Relaxed structures: Ca3V2O8

In Ca3V2O8, one Ca atom in 12 (site 2 of 2) was replaced by Sn, Te or Pb. All runs used one cell of 52 atoms, in which the atoms and the lattice relaxed.

Ca3V2O8 (C2/m), relaxed in r2SCAN+rVV10:
{"group": "C2/m", "cell": {"a": 9.653, "b": 5.469, "c": 6.881, "beta": 114.77}, "sites": [["Ca", "2a", 0, 0, 0], ["Ca", "4i", 0.1815, 0, 0.5878], ["O", "4i", 0.1818, 0.5, 0.059], ["O", "4i", 0.2412, 0.5, 0.6947], ["O", "8j", 0.0045, 0.2407, 0.2983], ["V", "4i", 0.1025, 0.5, 0.7902]]}

Sn substituting for Ca (site 2 of 2) in Ca3V2O8 (C2/m), 1 in 12, relaxed in HSE06:
52
Lattice="-2.9908 5.5433 6.0599 -2.9908 -5.5433 6.0599 10.1169 0 0.5736" pbc="T T T"
Ca 0.023 0 0.05
O 6.641 0 0.761
V 3.411 0 1.387
O 1.763 0 1.69
O 4.058 -1.451 2.052
O 9.035 -1.386 2.142
O 9.035 1.386 2.142
O 4.058 1.451 2.052
Ca 7.237 0 2.913
Ca 5.015 -2.752 3.876
Sn -0.146 0 3.94
Ca 5.015 2.752 3.876
O -1.942 -1.309 4.345
O -1.942 1.309 4.345
O 0.372 -2.856 4.428
O 5.408 0 4.425
O 0.372 2.856 4.428
O 2.995 -1.41 4.676
O 2.995 1.41 4.676
V -1.263 -2.805 4.941
V -1.263 2.805 4.941
V 3.825 0 5.137
O 0.249 0 5.95
O 5.52 -2.504 6.086
O 5.52 2.504 6.086
Ca 2.057 -2.868 6.355
Ca 2.057 2.868 6.355
Ca 6.699 0 6.48
O -1.342 -2.798 6.587
O -1.342 2.798 6.587
O 4.049 0 6.789
V 0.322 0 7.638
V 5.368 -2.679 7.744
V 5.368 2.679 7.744
O 1.137 -1.418 8.089
O 1.137 1.418 8.089
O 3.729 -2.679 8.291
O -1.233 0 8.3
O 3.729 2.679 8.291
O 6.161 -1.334 8.429
O 6.161 1.334 8.429
Ca -0.933 -2.875 8.815
Ca -0.933 2.875 8.815
Ca 4.141 0 9.084
Ca -3.025 0 9.708
O -5.026 -1.34 10.429
O -5.026 1.34 10.429
O 0.128 -1.458 10.657
O 2.469 0 10.746
O 0.128 1.458 10.657
V 0.817 0 11.224
O -2.279 0 11.864

Sn substituting for Ca (site 2 of 2) in Ca3V2O8 (C2/m), 1 in 12, relaxed in PBEsol:
52
Lattice="-2.9956 5.4907 6.069 -2.9956 -5.4907 6.069 9.94 0 0.4791" pbc="T T T"
Ca 9.927 0 0.495
O 6.514 0 0.7
V 3.325 0 1.386
O 1.661 0 1.696
O 3.98 -1.449 2.056
O 8.925 -1.342 2.118
O 8.925 1.342 2.118
O 3.98 1.449 2.056
Ca 7.061 0 2.853
Ca 4.922 -2.723 3.837
Sn -0.114 0 3.835
Ca 4.922 2.723 3.837
O -2.004 -1.288 4.306
O -2.004 1.288 4.306
O 0.332 -2.83 4.387
O 5.284 0 4.368
O 0.332 2.83 4.387
O 2.863 -1.417 4.627
O 2.863 1.417 4.627
V -1.314 -2.771 4.911
V -1.314 2.771 4.911
V 3.701 0 5.091
O 0.235 0 5.898
O 5.41 -2.507 6.026
O 5.41 2.507 6.026
Ca 1.933 -2.861 6.313
Ca 1.933 2.861 6.313
Ca 6.562 0 6.427
O -1.376 -2.766 6.577
O -1.376 2.766 6.577
O 3.956 0 6.757
V 0.267 0 7.593
V 5.235 -2.669 7.698
V 5.235 2.669 7.698
O 1.085 -1.422 8.075
O 1.085 1.422 8.075
O 3.584 -2.688 8.232
O -1.314 0 8.242
O 3.584 2.688 8.232
O 6.021 -1.314 8.388
O 6.021 1.314 8.388
Ca -1.016 -2.803 8.788
Ca -1.016 2.803 8.788
Ca 3.967 0 9.01
Ca -3.046 0 9.723
O -5.084 -1.31 10.403
O -5.084 1.31 10.403
O -0.019 -1.462 10.586
O -0.019 1.462 10.586
O 2.332 0 10.686
V 0.673 0 11.165
O -2.343 0 11.868

Sn substituting for Ca (site 2 of 2) in Ca3V2O8 (C2/m), 1 in 12, relaxed in r2SCAN:
52
Lattice="-3.0196 5.5175 6.1202 -3.0196 -5.5175 6.1202 9.9494 0 0.4484" pbc="T T T"
Ca 9.905 0 0.457
O 6.539 0 0.661
V 3.343 0 1.373
O 1.679 0 1.653
O 3.987 -1.451 2.053
O 8.929 -1.357 2.102
O 8.929 1.357 2.102
O 3.987 1.451 2.053
Ca 7.036 0 2.837
Ca 4.916 -2.747 3.849
Ca 4.916 2.747 3.849
Sn -0.161 0 3.913
O -1.993 -1.291 4.339
O -1.993 1.291 4.339
O 0.307 -2.874 4.438
O 5.282 0 4.401
O 0.307 2.874 4.438
O 2.86 -1.417 4.65
O 2.86 1.417 4.65
V -1.336 -2.793 4.952
V -1.336 2.793 4.952
V 3.695 0 5.116
O 0.193 0 5.947
O 5.393 -2.53 6.06
O 5.393 2.53 6.06
Ca 1.926 -2.872 6.353
Ca 1.926 2.872 6.353
Ca 6.591 0 6.476
O -1.409 -2.769 6.616
O -1.409 2.769 6.616
O 3.934 0 6.783
V 0.235 0 7.647
V 5.22 -2.684 7.734
V 5.22 2.684 7.734
O 1.058 -1.417 8.123
O 1.058 1.417 8.123
O 3.569 -2.703 8.273
O -1.35 0 8.28
O 3.569 2.703 8.273
O 6.006 -1.33 8.428
O 6.006 1.33 8.428
Ca -1.08 -2.863 8.847
Ca -1.08 2.863 8.847
Ca 3.928 0 9.047
Ca -3.063 0 9.807
O -5.141 -1.325 10.494
O -5.141 1.325 10.494
O -0.065 -1.462 10.648
O -0.065 1.462 10.648
O 2.28 0 10.734
V 0.624 0 11.225
O -2.353 0 11.962

Sn substituting for Ca (site 2 of 2) in Ca3V2O8 (C2/m), 1 in 12, relaxed in r2SCAN+rVV10:
52
Lattice="-3.0507 5.4843 6.1872 -3.0507 -5.4843 6.1872 9.715 0 0.2872" pbc="T T T"
O 6.519 0 0.515
V 3.269 0 1.328
O 1.602 0 1.595
O 3.914 -1.434 2.021
O 3.914 1.434 2.021
O 8.806 -1.346 2.07
O 8.806 1.346 2.07
Ca 6.715 0 2.734
Ca 4.765 -2.761 3.809
Ca 4.765 2.761 3.809
Sn -0.206 0 3.886
O -2.057 -1.278 4.35
O -2.057 1.278 4.35
O 0.209 -2.877 4.44
O 5.11 0 4.413
O 0.209 2.877 4.44
O 2.699 -1.417 4.584
O 2.699 1.417 4.584
V -1.421 -2.779 4.967
V -1.421 2.779 4.967
V 3.516 0 5.081
O 0.149 0 5.95
O 5.154 -2.635 6.036
O 5.154 2.635 6.036
Ca 1.773 -2.826 6.339
Ca 1.773 2.826 6.339
Ca 6.502 0 6.488
O -1.464 -2.715 6.635
O -1.464 2.715 6.635
O 3.683 0 6.754
V 0.135 0 7.646
V 5.006 -2.708 7.717
V 5.006 2.708 7.717
O 0.964 -1.401 8.148
O -3.95 -1.327 8.094
O -3.95 1.327 8.094
O 0.964 1.401 8.148
O -1.485 0 8.199
O 3.367 -2.768 8.26
O 3.367 2.768 8.26
Ca -1.298 -2.927 8.861
Ca -1.298 2.927 8.861
Ca 3.65 0 8.984
Ca -3.058 0 9.895
O -0.329 -1.448 10.629
O 2.005 0 10.643
O -0.329 1.448 10.629
O 4.435 -1.319 10.874
O 4.435 1.319 10.874
V 0.379 0 11.2
O -2.45 0 12.058
Ca 3.444 0 12.636

Te substituting for Ca (site 2 of 2) in Ca3V2O8 (C2/m), 1 in 12, spin-polarized, relaxed in HSE06:
52
Lattice="-2.9934 5.5717 6.0354 -2.9934 -5.5717 6.0354 10.0725 0 0.5456" pbc="T T T"
Ca 10.019 0 0.548
O 6.635 0 0.742
V 3.329 0 1.449
O 1.633 0 1.769
O 3.978 -1.447 2.082
O 9.033 -1.411 2.119
O 3.978 1.447 2.082
O 9.033 1.411 2.119
Ca 7.391 0 3.024
Te 0.453 0 3.782
Ca 5.038 -2.68 3.865
Ca 5.038 2.68 3.865
O -2.129 -1.441 4.312
O -2.129 1.441 4.312
O 0.352 -2.953 4.387
O 5.364 0 4.4
O 0.352 2.953 4.387
O 2.949 -1.408 4.712
O 2.949 1.408 4.712
V -1.305 -2.808 4.9
V -1.305 2.808 4.9
V 3.808 0 5.158
O 0.097 0 5.707
O 5.419 -2.555 6.061
O 5.419 2.555 6.061
Ca 2.047 -2.981 6.303
Ca 2.047 2.981 6.303
Ca 6.749 0 6.441
O -1.347 -2.77 6.557
O -1.347 2.77 6.557
O 4.061 0 6.795
V 0.272 0 7.445
V 5.326 -2.693 7.718
V 5.326 2.693 7.718
O 1.086 -1.395 7.9
O 1.086 1.395 7.9
O -1.243 0 8.2
O 3.681 -2.692 8.256
O 3.681 2.692 8.256
O 6.135 -1.343 8.381
O 6.135 1.343 8.381
Ca -0.978 -2.691 8.767
Ca -0.978 2.691 8.767
Ca 4.126 0 9.054
Ca -3.075 0 9.717
O -5.044 -1.321 10.409
O -5.044 1.321 10.409
O 0.125 -1.452 10.557
O 0.125 1.452 10.557
O 2.457 0 10.687
V 0.815 0 11.156
O -2.334 0 11.894

Te substituting for Ca (site 2 of 2) in Ca3V2O8 (C2/m), 1 in 12, spin-polarized, relaxed in PBEsol:
52
Lattice="-3.001 5.5194 6.0415 -3.001 -5.5194 6.0415 9.9306 0 0.4632" pbc="T T T"
O 6.563 0 0.701
V 3.276 0 1.429
O 1.567 0 1.744
O 3.926 -1.448 2.076
O 8.946 -1.372 2.093
O 3.926 1.448 2.076
O 8.946 1.372 2.093
Ca 7.237 0 2.948
Te 0.373 0 3.719
Ca 4.955 -2.693 3.811
Ca 4.955 2.693 3.811
O 5.264 0 4.317
O 0.317 -2.945 4.373
O 0.317 2.945 4.373
O 2.836 -1.415 4.651
O 2.836 1.415 4.651
O 7.76 -1.406 4.761
O 7.76 1.406 4.761
V -1.346 -2.786 4.887
V -1.346 2.786 4.887
V 3.712 0 5.087
O 0.072 0 5.692
O 5.34 -2.549 5.994
O 5.34 2.549 5.994
Ca 1.938 -2.96 6.269
Ca 1.938 2.96 6.269
Ca 6.595 0 6.375
O -1.386 -2.763 6.559
O -1.386 2.763 6.559
O 4.013 0 6.737
V 0.222 0 7.432
V 5.219 -2.676 7.667
V 5.219 2.676 7.667
O 1.044 -1.406 7.911
O -3.905 -1.32 7.876
O -3.905 1.32 7.876
O 1.044 1.406 7.911
O 3.563 -2.677 8.192
O -1.312 0 8.183
O 3.563 2.677 8.192
Ca -1.06 -2.684 8.755
Ca -1.06 2.684 8.755
Ca 3.981 0 8.968
Ca -3.09 0 9.722
O -5.103 -1.293 10.382
O -5.103 1.293 10.382
O -0.001 -1.458 10.512
O -0.001 1.458 10.512
O 2.335 0 10.603
V 0.692 0 11.107
O -2.356 0 11.875
Ca 3.841 0 12.526

Te substituting for Ca (site 2 of 2) in Ca3V2O8 (C2/m), 1 in 12, spin-polarized, relaxed in r2SCAN:
52
Lattice="-3.0203 5.5497 6.0831 -3.0203 -5.5497 6.0831 9.9529 0 0.4458" pbc="T T T"
O 6.57 0 0.671
V 3.287 0 1.432
O 1.583 0 1.736
O 3.93 -1.453 2.079
O 8.957 -1.385 2.085
O 8.957 1.385 2.085
O 3.93 1.453 2.079
Ca 7.238 0 2.945
Ca 4.971 -2.698 3.831
Te 0.385 0 3.773
Ca 4.971 2.698 3.831
O 5.266 0 4.348
O 0.297 -2.96 4.407
O 0.297 2.96 4.407
O 2.848 -1.419 4.688
O 2.848 1.419 4.688
O 7.753 -1.431 4.765
O 7.753 1.431 4.765
V -1.368 -2.802 4.916
V -1.368 2.802 4.916
V 3.718 0 5.124
O 0.046 0 5.717
O 5.326 -2.58 6.032
O 5.326 2.58 6.032
Ca 1.947 -2.986 6.305
Ca 1.947 2.986 6.305
Ca 6.644 0 6.419
O -1.414 -2.759 6.588
O -1.414 2.759 6.588
O 4.015 0 6.771
V 0.211 0 7.467
V 5.219 -2.693 7.705
V 5.219 2.693 7.705
O 1.033 -1.4 7.942
O -3.922 -1.338 7.931
O -3.922 1.338 7.931
O 1.033 1.4 7.942
O 3.563 -2.692 8.235
O -1.325 0 8.208
O 3.563 2.692 8.235
Ca -1.095 -2.705 8.8
Ca -1.095 2.705 8.8
Ca 3.965 0 9.013
Ca -3.109 0 9.791
O -5.138 -1.303 10.46
O -5.138 1.303 10.46
O -0.029 -1.456 10.56
O -0.029 1.456 10.56
O 2.306 0 10.657
V 0.664 0 11.157
O -2.386 0 11.961
Ca 3.82 0 12.596

Te substituting for Ca (site 2 of 2) in Ca3V2O8 (C2/m), 1 in 12, spin-polarized, relaxed in r2SCAN+rVV10:
52
Lattice="-3.0372 5.5189 6.1205 -3.0372 -5.5189 6.1205 9.7865 0 0.3384" pbc="T T T"
O 6.514 0 0.572
V 3.234 0 1.404
O 1.539 0 1.693
O 3.87 -1.45 2.058
O 8.848 -1.364 2.06
O 3.87 1.45 2.058
O 8.848 1.364 2.06
Ca 7.039 0 2.854
Ca 4.887 -2.704 3.794
Te 0.298 0 3.773
Ca 4.887 2.704 3.794
O 5.135 0 4.303
O 0.227 -2.941 4.418
O 0.227 2.941 4.418
O 2.73 -1.418 4.652
O 7.516 -1.428 4.663
O 2.73 1.418 4.652
O 7.516 1.428 4.663
V -1.432 -2.792 4.927
V -1.432 2.792 4.927
V 3.6 0 5.082
O -0.01 0 5.718
O 5.182 -2.647 6.002
O 5.182 2.647 6.002
Ca 1.847 -2.976 6.29
Ca 1.847 2.976 6.29
Ca 6.539 0 6.394
O -1.475 -2.734 6.598
O -1.475 2.734 6.598
O 3.92 0 6.728
V 0.15 0 7.471
V 5.083 -2.7 7.679
V 5.083 2.7 7.679
O 0.981 -1.389 7.956
O -3.896 -1.34 7.998
O -3.896 1.34 7.998
O 0.981 1.389 7.956
O 3.432 -2.702 8.204
O -1.398 0 8.184
O 3.432 2.702 8.204
Ca -1.228 -2.737 8.81
Ca -1.228 2.737 8.81
Ca 3.768 0 8.944
Ca -3.126 0 9.846
O -0.2 -1.449 10.537
O -0.2 1.449 10.537
O 2.126 0 10.583
O 4.572 -1.288 10.838
O 4.572 1.288 10.838
V 0.502 0 11.124
O -2.441 0 12.009
Ca 3.562 0 12.548

Pb substituting for Ca (site 2 of 2) in Ca3V2O8 (C2/m), 1 in 12, relaxed in HSE06:
52
Lattice="-3.0166 5.5357 6.0851 -3.0166 -5.5357 6.0851 9.9995 0 0.4752" pbc="T T T"
O 6.705 0 0.688
V 3.366 0 1.351
O 1.691 0 1.638
O 4.029 -1.442 1.996
O 4.029 1.442 1.996
O 9.022 -1.362 2.19
O 9.022 1.362 2.19
Ca 7.069 0 2.946
Pb 0.097 0 3.649
Ca 4.959 -2.714 3.856
Ca 4.959 2.714 3.856
O -2.096 -1.362 4.284
O -2.096 1.362 4.284
O 0.317 -2.788 4.406
O 0.317 2.788 4.406
O 2.853 -1.408 4.55
O 5.257 0 4.475
O 2.853 1.408 4.55
V -1.328 -2.749 4.92
V -1.328 2.749 4.92
V 3.659 0 5.094
O -0.083 0 5.984
O 5.272 -2.746 6.086
O 5.272 2.746 6.086
Ca -2.69 0 6.225
Ca 2.063 -2.832 6.339
Ca 2.063 2.832 6.339
O -1.461 -2.63 6.574
O -1.461 2.63 6.574
O 3.598 0 6.755
V 0.227 0 7.617
V 5.263 -2.733 7.745
V 5.263 2.733 7.745
O 1.04 -1.428 8.042
O 1.04 1.428 8.042
O 3.637 -2.718 8.319
O 6.039 -1.326 8.316
O -1.343 0 8.324
O 6.039 1.326 8.316
O 3.637 2.718 8.319
Ca -0.993 -2.733 8.791
Ca -0.993 2.733 8.791
Ca 4.008 0 8.964
Ca -3.133 0 9.791
O -5.067 -1.336 10.477
O -5.067 1.336 10.477
O 0.006 -1.445 10.633
O 2.348 0 10.636
O 0.006 1.445 10.633
V 0.723 0 11.192
O -2.351 0 11.89
Ca 3.847 0 12.604

Pb substituting for Ca (site 2 of 2) in Ca3V2O8 (C2/m), 1 in 12, relaxed in PBEsol:
52
Lattice="-3.0209 5.4956 6.1124 -3.0209 -5.4956 6.1124 9.8298 0 0.3857" pbc="T T T"
O 6.649 0 0.658
V 3.295 0 1.344
O 1.61 0 1.659
O 3.974 -1.437 2.001
O 3.974 1.437 2.001
O 8.872 -1.344 2.131
O 8.872 1.344 2.131
Ca 6.922 0 2.87
Pb 0.101 0 3.65
Ca 4.867 -2.718 3.834
Ca 4.867 2.718 3.834
O 0.274 -2.786 4.317
O 0.274 2.786 4.317
O 2.751 -1.412 4.51
O 5.176 0 4.452
O 2.751 1.412 4.51
O 7.681 -1.332 4.713
O 7.681 1.332 4.713
V -1.359 -2.748 4.9
V -1.359 2.748 4.9
V 3.555 0 5.06
O 5.24 -2.635 6.034
O 0.357 0 5.96
O 5.24 2.635 6.034
Ca 1.802 -2.746 6.3
Ca 1.802 2.746 6.3
Ca 6.653 0 6.458
O -1.334 -2.691 6.573
O -1.334 2.691 6.573
O 3.594 0 6.739
V 0.219 0 7.626
V 5.105 -2.704 7.709
V 5.105 2.704 7.709
O 3.464 -2.701 8.245
O 0.981 -1.433 8.176
O -1.424 0 8.158
O 0.981 1.433 8.176
O 3.464 2.701 8.245
O 5.872 -1.305 8.333
O 5.872 1.305 8.333
Ca -1.066 -2.701 8.788
Ca -1.066 2.701 8.788
Ca 3.814 0 8.97
Ca -3.11 0 9.781
O -5.142 -1.306 10.486
O -5.142 1.306 10.486
O 2.183 0 10.621
O -0.178 -1.458 10.67
O -0.178 1.458 10.67
V 0.556 0 11.208
O -2.441 0 11.917
Ca 3.639 0 12.572

Pb substituting for Ca (site 2 of 2) in Ca3V2O8 (C2/m), 1 in 12, relaxed in r2SCAN:
52
Lattice="-3.0487 5.5252 6.1531 -3.0487 -5.5252 6.1531 9.816 0 0.3368" pbc="T T T"
O 6.672 0 0.584
V 3.331 0 1.337
O 1.642 0 1.611
O 4.006 -1.437 1.995
O 4.006 1.437 1.995
O 8.902 -1.355 2.134
O 8.902 1.355 2.134
Ca 6.865 0 2.851
Pb 0.154 0 3.662
Ca 4.876 -2.738 3.819
Ca 4.876 2.738 3.819
O 0.241 -2.808 4.429
O 0.241 2.808 4.429
O 2.686 -1.404 4.486
O 5.124 0 4.494
O 2.686 1.404 4.486
O 7.609 -1.378 4.629
O 7.609 1.378 4.629
V -1.416 -2.751 4.941
V -1.416 2.751 4.941
V 3.5 0 5.058
O -0.212 0 5.997
O 5.111 -2.767 6.051
O 5.111 2.767 6.051
Ca -2.777 0 6.232
Ca 1.928 -2.824 6.33
Ca 1.928 2.824 6.33
O -1.547 -2.629 6.611
O -1.547 2.629 6.611
O 3.389 0 6.732
V 0.126 0 7.643
V 5.1 -2.733 7.727
V 5.1 2.733 7.727
O 0.939 -1.439 8.079
O 0.939 1.439 8.079
O 3.466 -2.708 8.291
O 5.865 -1.312 8.298
O 5.865 1.312 8.298
O 3.466 2.708 8.291
O -1.436 0 8.376
Ca -1.151 -2.699 8.827
Ca -1.151 2.699 8.827
Ca 3.786 0 8.931
Ca -3.19 0 9.901
O -5.184 -1.313 10.56
O 2.141 0 10.599
O -5.184 1.313 10.56
O -0.187 -1.459 10.658
O -0.187 1.459 10.658
V 0.529 0 11.206
O -2.412 0 12.001
Ca 3.549 0 12.603
